Computed properties of Hf4CN3 (P-3m1)

Hf4CN3 was built from Nb4CN3 (P-3m1; itself made from NbN by substitution) by replacing Nb by Hf.

Method
r2SCAN: meta-GGA DFT (our DFT code), gave the structure
PBEsol: plane-wave DFT (our DFT code), relaxed for itself

Computing times, on virtual CPUs of a shared AMD EPYC server
Method | k-points | One run
r2SCAN (our DFT code) | 15×15×4 | 46 s on 1 CPU
PBEsol (our DFT code) | 15×15×4 | 41 s on 1 CPU
r2SCAN+SOC (our DFT code) | 15×15×4 | 1.9 min on 2 CPUs
r2SCAN-L (VASP) | 15×15×4 | not given
HSE06 (our DFT code) | 12×12×3 | 25 s on 8 CPUs
HISS (our DFT code) | 12×12×3 | 25 s on 8 CPUs
One run is the wall time to compute the 8-atom cell from scratch, at fixed geometry with those k-points, plus any analysis of its bands, orbitals and charges, which differs between methods.

The formation energy's elemental references include diamond-cubic C. The resistivity is only the part that phonons cause in a perfect, ordered crystal, by the Boltzmann equation with harmonic phonons and no thermal expansion. In tests, half of 74 compounds measured 1.1 to 2 times r2SCAN's value, or 1.2 to 2.1 times PBEsol's, in part from their defects. A quarter measured more, carbides often several times as much, and a few about a third less than was computed. Spin-orbit coupling is left out, and can matter with Hf: in tests with Ta, W, Re, Ir and Pt, leaving it out put the resistivity 4 to 36% low. The mean over directions is the inverse of the mean conductivity, and is near a polycrystal's value.

Structure
The crystal is trigonal (P-3m1). Its primitive cell in extended XYZ format, in Å:
8
Lattice="3.167 0 0 -1.5835 2.7427 0 0 0 10.9176" pbc="T T T"
C 0 0 5.459
N 0 0 0
N 0 0 8.236
N 0 0 2.682
Hf 1.584 0.914 1.357
Hf 0 1.828 9.561
Hf 1.584 0.914 6.789
Hf 0 1.828 4.128

Properties
Property | Method and value
Formation energy (eV/atom) | r2SCAN gives −1.634, PBEsol gives −1.592
Volume per atom (Å³) | r2SCAN gives 11.85, PBEsol gives 11.64
Resistivity from phonons at 300 K (mean over directions), in μΩ cm | r2SCAN gives 23.5, PBEsol gives 18.8
Bulk modulus (GPa) | PBEsol gives 266

It has no band gap in r2SCAN, and the states at the Fermi level are mainly Hf d. It has none in HSE06 or HISS either.

Stability
At 0 K, r2SCAN finds no imaginary vibration in a supercell of 400 atoms.